Relaxed structures: Fe2PtNi5

A uniaxial stress strained Fe2PtNi5 along [001]. Positive strain is tensile. The atoms and the rest of the lattice relaxed, so that the only stress is the imposed one.

Fe2PtNi5 (Pmm2), +1% uniaxial strain along [001], spin-polarized, relaxed in PBEsol (VASP):
{"group": "Pmm2", "cell": {"a": 3.557, "b": 3.557, "c": 14.304}, "sites": [["Fe", "1a", 0, 0, 0.0028], ["Fe", "1a", 0, 0, 0.2522], ["Fe", "1a", 0, 0, 0.4917], ["Fe", "1a", 0, 0, 0.7535], ["Ni", "1b", 0, 0.5, 0.1329], ["Ni", "1b", 0, 0.5, 0.3725], ["Ni", "1b", 0, 0.5, 0.6223], ["Ni", "1b", 0, 0.5, 0.8723], ["Ni", "1c", 0.5, 0, 0.1329], ["Ni", "1c", 0.5, 0, 0.3723], ["Ni", "1c", 0.5, 0, 0.8724], ["Ni", "1d", 0.5, 0.5, 0.2528], ["Ni", "1d", 0.5, 0.5, 0.4928], ["Ni", "1d", 0.5, 0.5, 0.7517], ["Pt", "1c", 0.5, 0, 0.6224], ["Pt", "1d", 0.5, 0.5, 0.0026]]}

Fe2PtNi5 (Pmm2), +2% uniaxial strain along [001], spin-polarized, relaxed in PBEsol (VASP):
{"group": "Pmm2", "cell": {"a": 3.545, "b": 3.545, "c": 14.445}, "sites": [["Fe", "1a", 0, 0, 0.0027], ["Fe", "1a", 0, 0, 0.2521], ["Fe", "1a", 0, 0, 0.4918], ["Fe", "1a", 0, 0, 0.7534], ["Ni", "1b", 0, 0.5, 0.1328], ["Ni", "1b", 0, 0.5, 0.3725], ["Ni", "1b", 0, 0.5, 0.6223], ["Ni", "1b", 0, 0.5, 0.8723], ["Ni", "1c", 0.5, 0, 0.1328], ["Ni", "1c", 0.5, 0, 0.3724], ["Ni", "1c", 0.5, 0, 0.8724], ["Ni", "1d", 0.5, 0.5, 0.2528], ["Ni", "1d", 0.5, 0.5, 0.493], ["Ni", "1d", 0.5, 0.5, 0.7517], ["Pt", "1c", 0.5, 0, 0.6224], ["Pt", "1d", 0.5, 0.5, 0.0026]]}

Fe2PtNi5 (Pmm2), +3% uniaxial strain along [001], spin-polarized, relaxed in PBEsol (VASP):
{"group": "Pmm2", "cell": {"a": 3.533, "b": 3.534, "c": 14.587}, "sites": [["Fe", "1a", 0, 0, 0.0027], ["Fe", "1a", 0, 0, 0.252], ["Fe", "1a", 0, 0, 0.4919], ["Fe", "1a", 0, 0, 0.7535], ["Ni", "1b", 0, 0.5, 0.1326], ["Ni", "1b", 0, 0.5, 0.3725], ["Ni", "1b", 0, 0.5, 0.6224], ["Ni", "1b", 0, 0.5, 0.8724], ["Ni", "1c", 0.5, 0, 0.1326], ["Ni", "1c", 0.5, 0, 0.3724], ["Ni", "1c", 0.5, 0, 0.8725], ["Ni", "1d", 0.5, 0.5, 0.2527], ["Ni", "1d", 0.5, 0.5, 0.4931], ["Ni", "1d", 0.5, 0.5, 0.7517], ["Pt", "1c", 0.5, 0, 0.6225], ["Pt", "1d", 0.5, 0.5, 0.0025]]}

Fe2PtNi5 (Pmm2), +3% uniaxial strain along [001], other dimensions held, spin-polarized, relaxed in PBEsol (VASP):
{"group": "Pmm2", "cell": {"a": 3.57, "b": 3.57, "c": 14.587}, "sites": [["Fe", "1a", 0, 0, 0.0027], ["Fe", "1a", 0, 0, 0.2521], ["Fe", "1a", 0, 0, 0.4921], ["Fe", "1a", 0, 0, 0.7533], ["Ni", "1b", 0, 0.5, 0.1325], ["Ni", "1b", 0, 0.5, 0.3727], ["Ni", "1b", 0, 0.5, 0.6224], ["Ni", "1b", 0, 0.5, 0.8723], ["Ni", "1c", 0.5, 0, 0.1326], ["Ni", "1c", 0.5, 0, 0.3725], ["Ni", "1c", 0.5, 0, 0.8724], ["Ni", "1d", 0.5, 0.5, 0.2527], ["Ni", "1d", 0.5, 0.5, 0.4932], ["Ni", "1d", 0.5, 0.5, 0.7516], ["Pt", "1c", 0.5, 0, 0.6225], ["Pt", "1d", 0.5, 0.5, 0.0025]]}
